Crystal record: BaAg2BiAs (P4/nmm)

The starting structure is a calculated one from the Open Quantum Materials Database.

How was it computed?
The geometry is from PBEsol (our DFT code, 420 eV cutoff) under symmetry constraints. Values from the machine-learned potential MACE-MPA-0 and r2SCAN (our DFT code) follow a separate relaxation.

Computing times, on virtual CPUs of a shared AMD EPYC server
Method | k-points | One run
PBEsol (our DFT code) | 6×6×3 | 33 s on 1 CPU
TM (VASP) | 6×6×3 | not given
r2SCAN (our DFT code) | 6×6×3 | 32 s on 1 CPU
HSE06 (our DFT code) | 6×6×3 | 97 s on 6 CPUs
HSEsol (our DFT code) | 6×6×3 | 62 s on 6 CPUs
MACE-MPA-0 | n/a | under 1 s on 1 CPU
One run is the wall time to compute the 10-atom cell from scratch, at fixed geometry with those k-points, plus any analysis of its bands, orbitals and charges, which differs between methods.

PBEsol: This metal's shear constants change too much with the k-mesh or smearing to give. The density of states is a broadened average over interpolated bands, and can be 20% or more from the value at the Fermi level itself.

Where are the atoms?
The crystal is tetragonal (P4/nmm). Its primitive cell in POSCAR format:
BaAg2BiAs
1.0
4.6834 0 0
0 4.6834 0
0 0 11.5119
As Ag Ba Bi
2 4 2 2
Direct
0.5 0 0.8783
0 0.5 0.1217
0 0 0
0.5 0.5 0
0.5 0 0.6578
0 0.5 0.3422
0.5 0 0.2204
0 0.5 0.7796
0 0 0.5
0.5 0.5 0.5

What does the calculation predict?
Formation energy (eV/atom): PBEsol gives −0.488, MACE-MPA-0 gives −0.479, r2SCAN gives −0.542
Volume per atom (Å³): PBEsol gives 25.25, MACE-MPA-0 gives 26.95, r2SCAN gives 26.32
Bulk modulus (GPa): PBEsol gives 61, r2SCAN gives 56
Density of states at E_F (states/eV per atom): PBEsol gives 0.32, r2SCAN gives 0.29

It has no band gap in PBEsol. It has none in HSE06 or HSEsol either. With 8×8×4 k-points in place of 6×6×3, PBEsol gives a density of states at E_F of 0.27 states/eV per atom.

What is known of its stability?
At 0 K, PBEsol finds no imaginary vibration at the zone centre, though MACE-MPA-0 finds a vibration that is very soft or unstable.